Relaxed structures: Ta2Nb2Si3Ge

Biaxial strain was applied to Ta2Nb2Si3Ge in the (001) plane. Positive strain is tensile. Indices refer to the conventional cell of the ordered crystal (Pm). The atoms and the rest of the lattice relaxed, so that the only stress is the imposed one.

Ta2Nb2Si3Ge (Pm), -1.5% biaxial strain in the (001) plane, relaxed in PBEsol (VASP):
{"group": "Pm", "cell": {"a": 4.845, "b": 3.18, "c": 8.131, "beta": 90.01}, "sites": [["Ge", "1a", 0.5091, 0, 0.7492], ["Nb", "1a", 0.8815, 0, 0.5021], ["Nb", "1b", 0.3786, 0.5, 0.4924], ["Si", "1a", 0.5322, 0, 0.2505], ["Si", "1b", 0.0066, 0.5, 0.2506], ["Si", "1b", 0.0303, 0.5, 0.7496], ["Ta", "1a", 0.8794, 0, 0.9982], ["Ta", "1b", 0.3764, 0.5, 0.0074]]}

Ta2Nb2Si3Ge (Pm), -0.75% biaxial strain in the (001) plane, relaxed in PBEsol (VASP):
{"group": "Pm", "cell": {"a": 4.882, "b": 3.204, "c": 8.071, "beta": 90.01}, "sites": [["Ge", "1a", 0.5051, 0, 0.7492], ["Nb", "1a", 0.8819, 0, 0.5038], ["Nb", "1b", 0.3787, 0.5, 0.4907], ["Si", "1a", 0.5361, 0, 0.2506], ["Si", "1b", 0.0024, 0.5, 0.2506], ["Si", "1b", 0.0332, 0.5, 0.7496], ["Ta", "1a", 0.8799, 0, 0.9966], ["Ta", "1b", 0.3766, 0.5, 0.009]]}

Ta2Nb2Si3Ge (Pm), +0.75% biaxial strain in the (001) plane, relaxed in PBEsol (VASP):
{"group": "Pm", "cell": {"a": 4.956, "b": 3.253, "c": 7.936, "beta": 90.01}, "sites": [["Ge", "1a", 0.5001, 0, 0.7492], ["Nb", "1a", 0.8826, 0, 0.5061], ["Nb", "1b", 0.3787, 0.5, 0.4883], ["Si", "1a", 0.5412, 0, 0.2506], ["Si", "1b", 0.037, 0.5, 0.7496], ["Si", "1b", 0.9969, 0.5, 0.2506], ["Ta", "1a", 0.8808, 0, 0.9942], ["Ta", "1b", 0.3767, 0.5, 0.0114]]}

Ta2Nb2Si3Ge (Pm), +1.5% biaxial strain in the (001) plane, relaxed in PBEsol (VASP):
{"group": "Pm", "cell": {"a": 4.993, "b": 3.277, "c": 7.864, "beta": 90.01}, "sites": [["Ge", "1a", 0.4971, 0, 0.7492], ["Nb", "1a", 0.883, 0, 0.5076], ["Nb", "1b", 0.3789, 0.5, 0.4866], ["Si", "1a", 0.5439, 0, 0.2506], ["Si", "1b", 0.0391, 0.5, 0.7495], ["Si", "1b", 0.9939, 0.5, 0.2506], ["Ta", "1a", 0.8813, 0, 0.9928], ["Ta", "1b", 0.3768, 0.5, 0.0131]]}

Ta2Nb2Si3Ge (Pm), +1.5% biaxial strain in the (001) plane, other dimensions held, relaxed in PBEsol (VASP):
{"group": "Pm", "cell": {"a": 4.993, "b": 3.277, "c": 8.002, "beta": 90.01}, "sites": [["Ge", "1a", 0.5017, 0, 0.7492], ["Nb", "1a", 0.8821, 0, 0.5055], ["Nb", "1b", 0.3781, 0.5, 0.4885], ["Si", "1a", 0.5407, 0, 0.2505], ["Si", "1b", 0.0365, 0.5, 0.7496], ["Si", "1b", 0.9989, 0.5, 0.2506], ["Ta", "1a", 0.8802, 0, 0.9949], ["Ta", "1b", 0.3759, 0.5, 0.0112]]}
